Tetragonal LuCuCoP2 from first principles

The starting structure is that of YNi2P2 (I4/mmm), with Y replaced by Lu and Ni replaced by equal parts of Co and Cu in one ordered arrangement.

How was it computed?
The geometry is from r2SCAN (VASP, 500 eV cutoff) under symmetry constraints. Values from PBEsol (GPAW) and the machine-learned potential MACE-MPA-0 follow a separate relaxation.

Computing times, on virtual CPUs of a shared Intel Xeon server
Method | k-points | One run
r2SCAN (VASP) | 10×10×10 | not given
r2SCAN (GPAW) | 10×10×10 | 5.2 min on 8 CPUs
PBEsol (GPAW) | 10×10×10 | 5.5 min on 2 CPUs
MACE-MPA-0 | n/a | under 1 s on 1 CPU
One run is the wall time to compute the 5-atom cell from scratch, at fixed geometry with those k-points, plus any analysis of its bands, orbitals and charges, which differs between methods.

The properties listed below are for a state with no moment on Co. The formation energy's elemental references include orthorhombic P. The density of states is a broadened average over interpolated bands, and can be 20% or more from the value at the Fermi level itself.

What does the calculation predict?
Property | Method and value
Formation energy (eV/atom) | r2SCAN gives −0.783, PBEsol gives −0.839, MACE-MPA-0 gives −0.775
Volume per atom (Å³) | r2SCAN gives 13.69, PBEsol gives 13.50, MACE-MPA-0 gives 13.85
Bulk modulus (GPa) | PBEsol gives 161, MACE-MPA-0 gives 148
Density of states at E_F (states/eV per atom) | r2SCAN gives 0.29, PBEsol gives 0.30
Shear modulus (GPa) | PBEsol gives 80, MACE-MPA-0 gives 67
Debye temperature from elasticity (K) | PBEsol gives 421, MACE-MPA-0 gives 386
Highest phonon at Γ (cm⁻¹) | PBEsol gives 439, MACE-MPA-0 gives 359

It has no band gap in r2SCAN.

What is known of its stability?
At 0 K, PBEsol finds no imaginary vibration at the zone centre.

Where are the atoms?
data_LuCuCoP2
_symmetry_space_group_name_H-M 'I-4m2'
_symmetry_Int_Tables_number 119
_cell_length_a 3.8
_cell_length_b 3.8
_cell_length_c 9.481
_cell_angle_alpha 90
_cell_angle_beta 90
_cell_angle_gamma 90
loop_
_atom_site_label
_atom_site_fract_x
_atom_site_fract_y
_atom_site_fract_z
P1 0 0 0.38
Co1 0 0.5 0.25
Cu1 0.5 0 0.25
Lu1 0 0 0